Relaxed structures: WMo2Si6

Films of WMo2Si6 with (001) faces were cut to different thicknesses. Each has the bulk's composition, and bare surfaces. Indices refer to the conventional cell of the ordered crystal (C222). On the hexagonal axes of the simpler crystal in which Mo and W aren't told apart, (001) is of the type {0001}. The in-plane lattice was held at the bulk's, and all atoms relaxed.

WMo2Si6 (C222), relaxed in PBEsol (VASP):
{"group": "C222", "cell": {"a": 4.579, "b": 7.925, "c": 6.581}, "sites": [["Mo", "4k", 0.25, 0.25, 0.3334], ["Si", "4g", 0, 0.1647, 0], ["Si", "8l", 0.2453, 0.0821, 0.666], ["W", "2b", 0, 0.5, 0]]}

The (001) surface of WMo2Si6 (C222), 6.6 Å film, relaxed in PBEsol (VASP):
9
Lattice="4.5762 0.0004 0 -2.2848 3.965 0 0 0 17.3935" pbc="T T F"
Si 0.014 1.346 6.464
Si 2.278 2.619 6.464
Mo 2.288 0 6.669
Si 3.495 0.625 8.697
W 1.146 1.983 8.697
Si -1.204 3.34 8.697
Mo -1.142 1.982 10.725
Si 1.16 0.684 10.929
Si 1.132 3.281 10.929

The (001) surface of WMo2Si6 (C222), 13.2 Å film, relaxed in PBEsol (VASP):
18
Lattice="4.5762 0.0004 0 -2.2848 3.965 0 0 0 23.9688" pbc="T T F"
Si 0.033 1.349 6.464
Si 2.258 2.616 6.464
Mo 2.288 0 6.677
Si 3.48 0.656 8.691
W 1.146 1.983 8.749
Si -1.188 3.309 8.691
Si 1.127 0.635 10.894
Mo -1.142 1.982 10.9
Si 1.165 3.33 10.894
Mo 2.288 0 13.069
Si -0.012 1.293 13.075
Si 2.303 2.672 13.075
W 1.146 1.983 15.22
Si 3.46 0.623 15.278
Si -1.169 3.343 15.278
Mo -1.142 1.982 17.292
Si 1.152 0.702 17.505
Si 1.139 3.263 17.505

The (001) surface of WMo2Si6 (C222), 19.7 Å film, relaxed in PBEsol (VASP):
27
Lattice="4.5762 0.0004 0 -2.2848 3.965 0 0 0 30.5441" pbc="T T F"
Si 0.034 1.35 6.462
Si 2.257 2.615 6.462
Mo 2.288 0 6.681
Si 3.482 0.663 8.69
Si -1.191 3.303 8.69
W 1.146 1.983 8.751
Si 1.129 0.635 10.894
Mo -1.142 1.982 10.913
Si 1.162 3.33 10.894
Mo 2.288 0 13.094
Si -0.002 1.296 13.076
Si 2.293 2.67 13.076
Si 3.452 0.65 15.272
W 1.146 1.983 15.272
Si -1.161 3.315 15.272
Si 1.123 0.645 17.468
Mo -1.142 1.982 17.45
Si 1.168 3.32 17.468
Mo 2.288 0 19.631
Si -0.013 1.296 19.65
Si 2.305 2.67 19.65
W 1.146 1.983 21.793
Si 3.456 0.617 21.854
Si -1.165 3.348 21.854
Mo -1.142 1.982 23.863
Si 1.153 0.703 24.082
Si 1.139 3.262 24.082
